Cubic Cs2CuRhF6 from first principles

Cs2CuRhF6 was built from Cs2AgRhF6 (Fm-3m) by replacing Ag by Cu.

How was it computed?
We optimised the atoms and lattice with plane-wave HSE06 in VASP, keeping the symmetry. For comparison we relaxed it with r2SCAN (VASP) and LDA+U (VASP; U = 4 eV on Cu d).

Computing times, on virtual CPUs of a shared Intel Xeon server
Method | k-points | One run
HSE06 (VASP) | 2×2×2 | 4.4 min on 2 CPUs
r2SCAN (VASP) | 6×6×6 | 4.1 min on 2 CPUs
LDA+U (VASP) | 6×6×6 | 2.5 min on 1 CPU
LAK (VASP) | 6×6×6 | 3.7 min on 4 CPUs
HLE17 (VASP) | 6×6×6 | 11 min on 1 CPU
DD-r2SCANH (VASP) | 3×3×3 | 6.5 min on 6 CPUs
HSE06+BSE (VASP) | 5×5×5 | 14 min on 16 CPUs
One run is the wall time to compute the 10-atom cell from scratch, at fixed geometry with those k-points, plus any analysis of its bands, orbitals and charges, which differs between methods. One run of DD-r2SCANH (VASP) leaves out the run for its permittivity. Semilocal runs correct the energies, forces and stresses of HSE06 (VASP) for a coarse k-mesh, and a single run's time leaves them out. The time of a method with +BSE in its name includes its semilocal bands and screening, but not the run whose gap it borrows.

A machine-learned potential finds that this structure, once disturbed, distorts and gains at least 10 meV per atom. Optical values are for the mean permittivity over polarisations, from direct transitions, broadened by 0.1 eV or more, and lack excitons, local fields and phonons. They have a k-mesh of their own (10×10×10), which can leave them a few per cent off. For HSE06 they come from its own bands, often on a coarser mesh. The onset of absorption is not the band gap. In tests on known crystals, it was typically 23% too low in PBEsol and 8% too low in r2SCAN, but 9% too high with the hybrid HSE06. In tests on transparent crystals, the index at 589 nm was typically 11% too high in PBEsol and 6% too high in r2SCAN, and 3 or 4% off with the hybrid HSE06. The HSE06 k-mesh is coarse, which can put its gap about 0.1 eV off.

What does the calculation predict?
Band gap (eV): HSE06 gives 2.50, r2SCAN gives 0.79, LDA+U gives 1.13
Formation energy (eV/atom): HSE06 gives −2.181, r2SCAN gives −2.256
Volume per atom (Å³): HSE06 gives 16.35, r2SCAN gives 15.51, LDA+U gives 14.37
Onset of strong absorption (10 per μm), in eV: HSE06 gives 2.89, r2SCAN gives 1.08
Reflectance at 589 nm (%): HSE06 gives 8.7, r2SCAN gives 59.4
Refractive index at 589 nm: HSE06 gives 1.84, r2SCAN gives 0.34

In HSE06 the gap is indirect; the valence edge is mainly Cu d; the conduction edge is mainly Rh d. The hybrid DD-r2SCANH in the program VASP disagrees on the refractive index at 589 nm, giving 2.32. Excitons were added by the Bethe-Salpeter equation (HSE06+BSE, in VASP), on r2SCAN bands moved rigidly to the gap of HSE06. In tests, such excitons' binding energies lay 10 to 90% above those of published calculations. The ions are held still. In a polar crystal their screening weakens the real binding, at times severalfold if it is well under 1 eV. In HSE06+BSE, the lowest direct exciton's binding energy is 1.50 eV. The binding energy counts from the smallest direct gap, and that exciton is dark or weak.

What is known of its stability?
At 0 K, PBEsol in the program GPAW finds no imaginary vibration at the zone centre, though the machine-learned potential PET-MAD-S 1.6 finds it unstable against strain.

Where are the atoms?
Cubic, Fm-3m (No. 225), with a = 8.680 Å
F 24e (0, 0, 0.269)
Rh 4b (0, 0, 1/2)
Cu 4a (0, 0, 0)
Cs 8c (1/4, 1/4, 1/4)

Cu has 6 F at 2.33 Å; Rh has 6 F at 2.01 Å.